Crystal record: Ag2Se3STa2O14 (Pm)

Ag2Se3STa2O14 was modelled from AgSe2TaO7 (Cmcm) by replacing 25% of the Se by S in an ordered pattern.

Structure relaxed by HSE06+D3 in the program VASP. Relaxed separately: r2SCAN+D3(BJ) (VASP) and the machine-learned potential MACE-MPA-0+D3(BJ).

Computing times, on virtual CPUs of a shared AMD EPYC server
Method | k-points | One run
HSE06+D3 (VASP) | 2×2×2 | 15 min on 16 CPUs
r2SCAN+D3(BJ) (VASP) | 4×4×3 | 3.9 min on 6 CPUs
MACE-MPA-0+D3(BJ) | n/a | 1 s on 1 CPU
One run is the wall time to compute the 22-atom cell from scratch, at fixed geometry with those k-points, plus any analysis of its bands, orbitals and charges, which differs between methods. Semilocal runs correct the energies, forces and stresses of HSE06+D3 (VASP) for a coarse k-mesh, and a single run's time leaves them out.

The formation energy's elemental references include the S8 molecule. HSE06+D3 (VASP): In tests on layered crystals, this functional mostly had a layer's own lattice within 1%, but put the layers 2 to 3% too far apart. The HSE06+D3 k-mesh is coarse, which can put its gap about 0.1 eV off.

Property | Method and value
Band gap (eV) | HSE06+D3 gives 3.78, r2SCAN+D3(BJ) gives 2.49
Formation energy (eV/atom) | r2SCAN+D3(BJ) gives −1.547, MACE-MPA-0+D3(BJ) gives −1.573
Volume per atom (Å³) | HSE06+D3 gives 14.30, r2SCAN+D3(BJ) gives 13.75, MACE-MPA-0+D3(BJ) gives 14.36
Bulk modulus (GPa) | MACE-MPA-0+D3(BJ) gives 36

In HSE06+D3 the conduction edge is mainly Ta d.

At 0 K, MACE-MPA-0+D3(BJ) finds no imaginary vibration at the zone centre.

Monoclinic, Pm (No. 6), with a = 6.720 Å, b = 7.240 Å, c = 6.792 Å, β = 107.8°
O 1a (0.579, 0, 0.587), 1b (0.410, 1/2, 0.424), 1a (0.923, 0, 0.217), 1b (0.099, 1/2, 0.794), 1b (0.801, 1/2, 0.081), 1a (0.200, 0, 0.919), 2c (0.201, 0.169, 0.456), 2c (0.793, 0.318, 0.543), 2c (0.528, 0.315, 0.794), 2c (0.468, 0.185, 0.209)
S 1a (0.051, 0, 0.437)
Se 1b (0.961, 1/2, 0.546), 1b (0.546, 1/2, 0.961), 1a (0.453, 0, 0.043)
Ag 2c (0.999, 0.250, 0.992)
Ta 2c (0.500, 0.249, 0.502)